Relaxed structures: NdPt2

In NdPt2, a fraction x of the Pt atoms was replaced by Ir. Every composition used one cell of 6 atoms with 4 of these sites, and the atoms and the lattice relaxed.

NdPt2 (Fd-3m), spin-polarized, relaxed in MS-B86bl (VASP):
{"group": "Fd-3m", "origin": 2, "cell": {"a": 7.693}, "sites": [["Nd", "8a", 0.125, 0.125, 0.125], ["Pt", "16d", 0, 0, 0.5]]}

Nd2Ir3Pt (R-3m), spin-polarized, relaxed in LDA+U (our DFT code):
{"group": "R-3m", "cell": {"a": 5.352, "c": 13.056}, "sites": [["Ir", "9d", 0, 0.5, 0.5], ["Nd", "6c", 0, 0, 0.3753], ["Pt", "3a", 0, 0, 0]]}

Nd2Ir3Pt (R-3m), spin-polarized, relaxed in MS-B86bl (VASP):
{"group": "R-3m", "cell": {"a": 5.37, "c": 13.132}, "sites": [["Ir", "9d", 0, 0.5, 0.5], ["Nd", "6c", 0, 0, 0.376], ["Pt", "3a", 0, 0, 0]]}

Nd2Ir3Pt (R-3m), spin-polarized, relaxed in r2SCAN (our DFT code):
{"group": "R-3m", "cell": {"a": 5.409, "c": 13.252}, "sites": [["Ir", "9e", 0, 0.5, 0], ["Nd", "6c", 0, 0, 0.124], ["Pt", "3b", 0, 0, 0.5]]}

NdIr2 (Fd-3m), spin-polarized, relaxed in LDA+U (our DFT code):
{"group": "Fd-3m", "origin": 2, "cell": {"a": 7.56}, "sites": [["Ir", "16d", 0, 0, 0.5], ["Nd", "8a", 0.125, 0.125, 0.125]]}

NdIr2 (Fd-3m), spin-polarized, relaxed in MS-B86bl (VASP):
{"group": "Fd-3m", "origin": 2, "cell": {"a": 7.562}, "sites": [["Ir", "16d", 0, 0, 0.5], ["Nd", "8a", 0.125, 0.125, 0.125]]}

NdIr2 (Fd-3m), spin-polarized, relaxed in r2SCAN (our DFT code):
{"group": "Fd-3m", "origin": 2, "cell": {"a": 7.62}, "sites": [["Ir", "16d", 0, 0, 0.5], ["Nd", "8a", 0.125, 0.125, 0.125]]}
